LiLa2AuO2TeS (Pm)

LiLa2AuO2TeS was modelled from LiLa2AuO2Se2 (P-4m2) by replacing Se by Te, then making a 2 + 2 superlattice of Te and S (100) planes.

Method
PBEsol: plane-wave DFT (VASP), gave the structure
HSE06: hybrid DFT (VASP), at the PBEsol geometry
MACE-MPA-0+D3(BJ): machine-learned potential, relaxed for itself

Computing times, on virtual CPUs of a shared Intel Xeon server
Method | k-points | One run
PBEsol (VASP) | 6×3×3 | 4.7 min on 4 CPUs
r2SCAN (VASP) | 6×3×3 | 4.8 min on 16 CPUs
DD-RSH-CAM (VASP) | 3×2×2 | 5.1 min on 16 CPUs
HSE06 (VASP) | 4×2×2 | 17 min on 16 CPUs
MACE-MPA-0+D3(BJ) | n/a | under 1 s on 1 CPU
One run is the wall time to compute the 16-atom cell from scratch, at fixed geometry with those k-points, plus any analysis of its bands, orbitals and charges, which differs between methods. One run of DD-RSH-CAM (VASP) leaves out the run for its permittivity. Semilocal runs correct the energies, forces and stresses of HSE06 (VASP) for a coarse k-mesh, and a single run's time leaves them out.

Spin-orbit coupling is left out of the properties listed below, though the crystal holds Te. The formation energy's elemental references include the S8 molecule. The HSE06 k-mesh is coarse, which can put its gap about 0.05 eV off.

Structure
The crystal is monoclinic, Pm (No. 6), with a = 8.237 Å, b = 4.120 Å, c = 9.082 Å, β = 90.4°. Its sites are Li 1a (0.975, 0, 0.979), 1a (0.525, 0, 0.020); O 1b (0.755, 1/2, 0.494), 1b (0.252, 1/2, 0.504), 1a (0.005, 0, 0.499), 1a (0.502, 0, 0.500); S 1b (0.975, 1/2, 0.814), 1a (0.766, 0, 0.194); Te 1b (0.519, 1/2, 0.821), 1a (0.248, 0, 0.172); La 1b (0.002, 1/2, 0.366), 1b (0.502, 1/2, 0.372), 1a (0.760, 0, 0.626), 1a (0.249, 0, 0.633); Au 1b (0.740, 1/2, 0.050), 1b (0.226, 1/2, 0.956).

Properties
Property | PBEsol | HSE06 | MACE-MPA-0+D3(BJ)
Band gap (eV) | 1.24 | 2.21 | n/a
Formation energy (eV/atom) | −2.183 | n/a | −2.272
Volume per atom (Å³) | 19.26 | n/a | 19.07
Bulk modulus (GPa) | n/a | n/a | 70

In PBEsol the gap is direct in this ordered cell; the valence edge is mainly Te p and Au d. VdW-DF2 in the program VASP has no result, as its relaxation didn't settle in 14 steps.

Stability
At 0 K, MACE-MPA-0+D3(BJ) finds no imaginary vibration in a supercell of 32 atoms.